Cd7Sn (Fm-3m)

This crystal was modelled from Ag7Sn (Fm-3m) by replacing Ag by Cd.

We optimised the atoms and lattice with plane-wave r2SCAN, keeping the symmetry. For comparison we relaxed it with the hybrid HSE06, PBEsol and the machine-learned potential MACE-MPA-0.

Computing times, on virtual CPUs of a shared AMD EPYC server
Method | k-points | One run
r2SCAN | 9×9×9 | 53 s on 1 CPU
PBEsol | 9×9×9 | 38 s on 1 CPU
r2SCAN+SOC | 9×9×9 | 76 s on 2 CPUs
HSE06 | 7×7×7 | 30 s on 12 CPUs
HSE12 | 7×7×7 | 48 s on 12 CPUs
MACE-MPA-0 | n/a | under 1 s on 1 CPU
One run is the wall time to compute the 8-atom cell from scratch, at fixed geometry with those k-points, plus any analysis of its bands, orbitals and charges, which differs between methods.

HSE06 tends to make a metal's bands too wide and its moments too large, so a GGA is often nearer to measurement. The density of states is a broadened average over interpolated bands, and can be 20% or more from the value at the Fermi level itself.

The crystal is cubic (Fm-3m). Its primitive cell in extended XYZ format, in Å:
8
Lattice="-3.1693 1.8298 5.1755 0 -3.6596 5.1755 3.1693 1.8298 5.1755" pbc="T T T"
Cd 0 0 0
Cd -1.585 0.915 2.588
Cd 0 1.83 5.175
Cd 1.585 -0.915 5.175
Cd 0 -1.83 2.588
Cd -1.585 -0.915 5.175
Cd 1.585 0.915 2.588
Sn 0 0 7.763

Formation energy (eV/atom): r2SCAN gives 0.063, HSE06 gives 0.031, PBEsol gives 0.033, MACE-MPA-0 gives 0.028
Volume per atom (Å³): r2SCAN gives 22.51, HSE06 gives 23.13, PBEsol gives 21.77, MACE-MPA-0 gives 23.65
Bulk modulus (GPa): PBEsol gives 57
Density of states at E_F (states/eV per atom): r2SCAN gives 0.34, HSE06 gives 0.29, PBEsol gives 0.35
Highest phonon at Γ (cm⁻¹): r2SCAN gives 130, HSE06 gives 125, PBEsol gives 135, MACE-MPA-0 gives 118

It has no band gap in r2SCAN, and the states at the Fermi level are mainly Cd p, Cd s and Sn p. It has none in HSE06 or HSE12 either.

At 0 K, r2SCAN finds no imaginary vibration at the zone centre, though HSE06 finds almost no stiffness against one strain. In r2SCAN it is unstable against its elements.